Relaxed structures: La8AgCu2

Films of La8AgCu2 with (110) faces were cut to different thicknesses. Each has the bulk's composition, and bare surfaces. Indices refer to the conventional cell of the ordered crystal (C2/m). The in-plane lattice was held at the bulk's, and all atoms relaxed.

The (110) surface of La8AgCu2 (C2/m), 5.0 Å film, relaxed in r2SCAN:
11
Lattice="7.1312 0.0627 0 -3.0268 9.3232 0 0 0 17.7177" pbc="T T F"
La 2.022 6.319 7.057
La -1.14 4.023 7.222
La -1.812 8.328 7.2
La 2.405 3.279 8.672
Cu 4.348 6.041 8.821
Ag 0.013 1.505 8.859
Cu -0.217 6.355 8.896
La 1.726 9.118 9.046
La -1.189 4.006 10.518
La -1.86 8.312 10.496
La 2.109 6.078 10.66

The (110) surface of La8AgCu2 (C2/m), 5.0 Å film, relaxed in PBEsol:
11
Lattice="6.9834 -0.009 0 -3.0558 9.0952 0 0 0 17.7177" pbc="T T F"
La 1.921 6.312 7.097
La -0.977 3.964 7.196
La -1.692 8.157 7.251
La 2.47 3.045 8.441
Cu 4.196 5.782 8.757
Ag -0.002 1.464 8.859
Cu -0.272 6.231 8.961
La 1.454 8.969 9.276
La 5.616 3.857 10.467
La -2.083 8.058 10.522
La 2.003 5.701 10.62

The (110) surface of La8AgCu2 (C2/m), 9.9 Å film, relaxed in r2SCAN:
22
Lattice="7.1312 0.0627 0 -3.0268 9.3232 0 0 0 22.6724" pbc="T T F"
La -1.082 9.248 6.642
La 3.039 6.75 7.421
La -1.005 4.463 7.912
Cu 0.171 7.081 7.912
La 2.826 3.231 8.34
Ag 0.188 1.46 8.712
La 4.422 0.203 9.123
La -1.997 7.848 9.87
Cu 4.233 5.225 10.341
La 1.339 5.654 10.502
La 5.454 2.705 11.191
La 1.717 1.874 11.481
La 2.805 8.248 12.17
Cu -0.089 8.677 12.331
La -0.991 5.991 12.803
La 2.749 4.376 13.55
Ag -0.149 3.056 13.96
La 4.345 1.348 14.332
La 1.045 0.054 14.761
Cu 3.973 6.821 14.761
La 1.105 7.152 15.251
La 5.226 4.655 16.03

The (110) surface of La8AgCu2 (C2/m), 9.9 Å film, relaxed in PBEsol:
22
Lattice="6.9834 -0.009 0 -3.0558 9.0952 0 0 0 22.6724" pbc="T T F"
La -1.114 8.996 6.685
La 2.987 6.594 7.592
La -1.037 4.25 7.968
Cu 0.106 6.847 7.956
La 2.696 3.114 8.448
Ag 0.136 1.289 8.689
La 4.264 0.168 9.27
La -1.991 7.632 9.903
Cu 4.075 4.978 10.385
La 1.197 5.504 10.543
La 5.368 2.498 11.197
La 1.609 1.884 11.475
La 2.725 7.974 12.129
Cu -0.153 8.499 12.288
La -1.071 5.855 12.77
La 2.714 4.214 13.402
Ag -0.142 3.102 13.984
La 4.281 1.268 14.225
La 1.031 0.141 14.704
Cu 3.816 6.63 14.716
La 0.935 6.884 15.081
La 5.036 4.481 15.988

The (110) surface of La8AgCu2 (C2/m), 14.9 Å film, relaxed in r2SCAN:
33
Lattice="7.1312 0.0627 0 -3.0268 9.3232 0 0 0 27.627" pbc="T T F"
La -1.177 9.227 6.611
La 2.977 6.687 7.363
La -1.052 4.457 7.787
Cu 0.107 7.062 7.842
La 2.81 3.241 8.276
Ag 0.182 1.502 8.705
La 4.434 0.152 9.055
La -2.047 7.798 9.823
Cu 4.175 5.218 10.344
La 1.244 5.614 10.432
La 5.481 2.755 11.116
La 1.845 1.783 11.384
La 2.786 8.254 12.237
Cu -0.074 8.576 12.215
La -1.046 5.999 12.969
La 2.88 4.544 13.373
Ag 0.026 3.011 13.813
La 4.304 1.541 14.254
La 1.098 0.023 14.658
Cu 4.231 6.831 15.412
La 1.371 7.154 15.39
La 5.339 4.302 16.243
La 1.703 3.33 16.511
La 5.94 0.471 17.195
Cu 3.009 0.867 17.283
La -0.927 7.547 17.804
La 2.75 5.932 18.572
Ag -0.13 4.519 18.922
La 4.374 2.844 19.351
La 1.104 1.565 19.84
Cu 4.05 8.346 19.785
La 1.18 8.721 20.264
La -1.798 6.118 21.016

The (110) surface of La8AgCu2 (C2/m), 14.9 Å film, relaxed in PBEsol:
33
Lattice="6.9834 -0.009 0 -3.0558 9.0952 0 0 0 27.627" pbc="T T F"
La -1.223 8.95 6.719
La 2.935 6.508 7.634
La -1.092 4.218 7.84
Cu 0.028 6.805 7.96
La 2.685 3.118 8.407
Ag 0.135 1.334 8.746
La 4.27 0.105 9.238
La -2.064 7.553 9.935
Cu 3.977 4.951 10.442
La 1.038 5.412 10.515
La 5.322 2.527 11.172
La 1.736 1.795 11.422
La 2.715 7.93 12.232
Cu -0.11 8.413 12.213
La -1.053 5.842 13.03
La 2.808 4.415 13.388
Ag -0.004 2.927 13.813
La 4.168 1.431 14.239
La 1.046 0.013 14.597
Cu 4.03 6.529 15.414
La 1.204 7.011 15.395
La 5.239 4.051 16.205
La 1.654 3.318 16.455
La 5.938 0.433 17.112
Cu 2.999 0.894 17.185
La -0.999 7.397 17.692
La 2.705 5.741 18.389
Ag -0.143 4.521 18.881
La 4.291 2.727 19.22
Cu 3.892 8.136 19.667
La 1.085 1.637 19.787
La 0.985 8.433 19.993
La -1.841 6 20.908
